Relaxed structures: WRuCoNi

In WRuCoNi, every Ni atom was replaced by Cu, Pd, Ir or Pt. Each began in the structure of WRuCoNi, and the atoms and the lattice relaxed within its symmetry.

WRuCoCu (Pmmm), relaxed in PBEsol:
{"group": "Pmmm", "cell": {"a": 3.459, "b": 3.807, "c": 3.809}, "sites": [["Co", "1d", 0.5, 0, 0.5], ["Cu", "1g", 0, 0.5, 0.5], ["Ru", "1f", 0.5, 0.5, 0], ["W", "1a", 0, 0, 0]]}

WRuCoCu (Pmmm), relaxed in HSE06:
{"group": "Pmmm", "cell": {"a": 3.347, "b": 3.877, "c": 3.886}, "sites": [["Co", "1d", 0.5, 0, 0.5], ["Cu", "1g", 0, 0.5, 0.5], ["Ru", "1f", 0.5, 0.5, 0], ["W", "1a", 0, 0, 0]]}

WRuCoPd (Pmmm), spin-polarized, relaxed in PBEsol:
{"group": "Pmmm", "cell": {"a": 3.648, "b": 3.755, "c": 3.88}, "sites": [["Co", "1d", 0.5, 0, 0.5], ["Pd", "1g", 0, 0.5, 0.5], ["Ru", "1f", 0.5, 0.5, 0], ["W", "1a", 0, 0, 0]]}

WRuCoPd (Pmmm), spin-polarized, relaxed in HSE06:
{"group": "Pmmm", "cell": {"a": 3.692, "b": 3.749, "c": 3.981}, "sites": [["Co", "1g", 0, 0.5, 0.5], ["Pd", "1d", 0.5, 0, 0.5], ["Ru", "1f", 0.5, 0.5, 0], ["W", "1a", 0, 0, 0]]}

WRuCoPt (Pmmm), spin-polarized, relaxed in PBEsol:
{"group": "Pmmm", "cell": {"a": 3.686, "b": 3.746, "c": 3.887}, "sites": [["Co", "1d", 0.5, 0, 0.5], ["Pt", "1g", 0, 0.5, 0.5], ["Ru", "1f", 0.5, 0.5, 0], ["W", "1a", 0, 0, 0]]}

WRuCoPt (Pmmm), spin-polarized, relaxed in HSE06:
{"group": "Pmmm", "cell": {"a": 3.709, "b": 3.814, "c": 3.928}, "sites": [["Co", "1g", 0, 0.5, 0.5], ["Pt", "1d", 0.5, 0, 0.5], ["Ru", "1f", 0.5, 0.5, 0], ["W", "1a", 0, 0, 0]]}

WRuCoPt (Pmmm), held on the lattice of WRuCoNi, spin-polarized, relaxed in r2SCAN:
{"group": "Pmmm", "cell": {"a": 3.636, "b": 3.681, "c": 3.733}, "sites": [["Co", "1d", 0.5, 0, 0.5], ["Pt", "1g", 0, 0.5, 0.5], ["Ru", "1f", 0.5, 0.5, 0], ["W", "1a", 0, 0, 0]]}

WRuCoPt (Pmmm), held on the lattice of WRuCoNi, spin-polarized, relaxed in PBEsol:
{"group": "Pmmm", "cell": {"a": 3.587, "b": 3.692, "c": 3.707}, "sites": [["Co", "1d", 0.5, 0, 0.5], ["Pt", "1g", 0, 0.5, 0.5], ["Ru", "1f", 0.5, 0.5, 0], ["W", "1a", 0, 0, 0]]}

WRuCoPt (Pmmm), held on the lattice of WRuCoNi, spin-polarized, relaxed in HSE06 (doubtful):
{"group": "Pmmm", "cell": {"a": 3.626, "b": 3.733, "c": 3.747}, "sites": [["Co", "1g", 0, 0.5, 0.5], ["Pt", "1d", 0.5, 0, 0.5], ["Ru", "1f", 0.5, 0.5, 0], ["W", "1a", 0, 0, 0]]}
